Relaxed structures: Cs2PdBr4

In Cs2PdBr4, a fraction x of the Cs atoms was replaced by K. Every composition used one cell of 7 atoms with 2 of these sites, and the atoms and the lattice relaxed.

Cs2PdBr4 (I4/mmm), relaxed in HSE06 (our DFT code):
{"group": "I4/mmm", "cell": {"a": 7.971, "c": 9.773}, "sites": [["Br", "8h", 0.2175, 0.2175, 0], ["Cs", "4d", 0, 0.5, 0.25], ["Pd", "2a", 0, 0, 0]]}

Cs2PdBr4 (I4/mmm), relaxed in AM05 (VASP):
{"group": "I4/mmm", "cell": {"a": 7.929, "c": 9.82}, "sites": [["Br", "8h", 0.2172, 0.2172, 0], ["Cs", "4d", 0, 0.5, 0.25], ["Pd", "2a", 0, 0, 0]]}

Cs2PdBr4 (I4/mmm), relaxed in r2SCAN-L (VASP):
{"group": "I4/mmm", "cell": {"a": 7.793, "c": 9.679}, "sites": [["Br", "8h", 0.2249, 0.2249, 0], ["Cs", "4d", 0, 0.5, 0.25], ["Pd", "2a", 0, 0, 0]]}

CsKPdBr4 (I-4m2), relaxed in PBEsol (GPAW):
{"group": "I-4m2", "cell": {"a": 7.557, "c": 9.235}, "sites": [["Br", "8g", 0.2283, 0.2283, 0], ["Cs", "2d", 0, 0.5, 0.75], ["K", "2c", 0, 0.5, 0.25], ["Pd", "2a", 0, 0, 0]]}

CsKPdBr4 (I-4m2), relaxed in r2SCAN (our DFT code):
{"group": "I-4m2", "cell": {"a": 7.685, "c": 9.311}, "sites": [["Br", "8g", 0.2265, 0.2265, 0], ["Cs", "2d", 0, 0.5, 0.75], ["K", "2c", 0, 0.5, 0.25], ["Pd", "2a", 0, 0, 0]]}

CsKPdBr4 (I-4m2), relaxed in AM05 (VASP):
{"group": "I-4m2", "cell": {"a": 7.747, "c": 9.427}, "sites": [["Br", "8g", 0.2222, 0.2222, 0], ["Cs", "2d", 0, 0.5, 0.75], ["K", "2c", 0, 0.5, 0.25], ["Pd", "2a", 0, 0, 0]]}

CsKPdBr4 (I-4m2), relaxed in r2SCAN-L (VASP):
{"group": "I-4m2", "cell": {"a": 7.626, "c": 9.244}, "sites": [["Br", "8g", 0.2298, 0.2298, 0], ["Cs", "2d", 0, 0.5, 0.75], ["K", "2c", 0, 0.5, 0.25], ["Pd", "2a", 0, 0, 0]]}

K2PdBr4 (I4/mmm), relaxed in HSE06 (our DFT code):
{"group": "I4/mmm", "cell": {"a": 7.53, "c": 8.753}, "sites": [["Br", "8h", 0.2297, 0.2297, 0], ["K", "4d", 0, 0.5, 0.25], ["Pd", "2a", 0, 0, 0]]}

K2PdBr4 (I4/mmm), relaxed in PBEsol (GPAW):
{"group": "I4/mmm", "cell": {"a": 7.336, "c": 8.584}, "sites": [["Br", "8h", 0.235, 0.235, 0], ["K", "4d", 0, 0.5, 0.25], ["Pd", "2a", 0, 0, 0]]}
